Relaxed structures: PbTiO3

Biaxial strain was applied to PbTiO3 in the (001) plane. Positive strain is tensile. The atoms and the rest of the lattice relaxed, so that the only stress is the imposed one.

PbTiO3 (P4mm), relaxed in optB88-vdW (VASP):
{"group": "P4mm", "cell": {"a": 3.891, "c": 4.282}, "sites": [["O", "1b", 0.5, 0.5, 0.9977], ["O", "2c", 0, 0.5, 0.4946], ["Pb", "1a", 0, 0, 0.1213], ["Ti", "1b", 0.5, 0.5, 0.5818]]}

PbTiO3 (P4mm), +1% biaxial strain in the (001) plane, relaxed in PBEsol (Quantum ESPRESSO):
{"group": "P4mm", "cell": {"a": 3.911, "c": 4.079}, "sites": [["O", "1b", 0.5, 0.5, 0.0084], ["O", "2c", 0, 0.5, 0.5013], ["Pb", "1a", 0, 0, 0.1074], ["Ti", "1b", 0.5, 0.5, 0.5718]]}

PbTiO3 (P4mm), +1% biaxial strain in the (001) plane, relaxed in optB88-vdW (VASP):
{"group": "P4mm", "cell": {"a": 3.93, "c": 4.166}, "sites": [["O", "1b", 0.5, 0.5, 0.0047], ["O", "2c", 0, 0.5, 0.4981], ["Pb", "1a", 0, 0, 0.1142], ["Ti", "1b", 0.5, 0.5, 0.575]]}

PbTiO3 (P4mm), +2% biaxial strain in the (001) plane, relaxed in PBEsol (Quantum ESPRESSO):
{"group": "P4mm", "cell": {"a": 3.949, "c": 4.011}, "sites": [["O", "1b", 0.5, 0.5, 0.0121], ["O", "2c", 0, 0.5, 0.5035], ["Pb", "1a", 0, 0, 0.1044], ["Ti", "1b", 0.5, 0.5, 0.5668]]}

PbTiO3 (P4mm), +2% biaxial strain in the (001) plane, relaxed in optB88-vdW (VASP):
{"group": "P4mm", "cell": {"a": 3.969, "c": 4.085}, "sites": [["O", "1b", 0.5, 0.5, 0.0092], ["O", "2c", 0, 0.5, 0.5006], ["Pb", "1a", 0, 0, 0.1102], ["Ti", "1b", 0.5, 0.5, 0.5696]]}

PbTiO3 (P4mm), +3% biaxial strain in the (001) plane, relaxed in PBEsol (Quantum ESPRESSO):
{"group": "P4mm", "cell": {"a": 3.988, "c": 3.96}, "sites": [["O", "1b", 0.5, 0.5, 0.0143], ["O", "2c", 0, 0.5, 0.5048], ["Pb", "1a", 0, 0, 0.1036], ["Ti", "1b", 0.5, 0.5, 0.5628]]}

PbTiO3 (P4mm), +3% biaxial strain in the (001) plane, relaxed in optB88-vdW (VASP):
{"group": "P4mm", "cell": {"a": 4.008, "c": 4.026}, "sites": [["O", "1b", 0.5, 0.5, 0.012], ["O", "2c", 0, 0.5, 0.5022], ["Pb", "1a", 0, 0, 0.1087], ["Ti", "1b", 0.5, 0.5, 0.5652]]}

PbTiO3 (P4mm), +3% biaxial strain in the (001) plane, other dimensions held, relaxed in PBEsol (Quantum ESPRESSO):
{"group": "P4mm", "cell": {"a": 3.988, "c": 4.177}, "sites": [["O", "1b", 0.5, 0.5, 0.9944], ["O", "2c", 0, 0.5, 0.4954], ["Pb", "1a", 0, 0, 0.1299], ["Ti", "1b", 0.5, 0.5, 0.5752]]}

PbTiO3 (P4mm), +3% biaxial strain in the (001) plane, other dimensions held, relaxed in optB88-vdW (VASP):
{"group": "P4mm", "cell": {"a": 4.008, "c": 4.282}, "sites": [["O", "1b", 0.5, 0.5, 0.99], ["O", "2c", 0, 0.5, 0.4927], ["Pb", "1a", 0, 0, 0.1365], ["Ti", "1b", 0.5, 0.5, 0.5784]]}
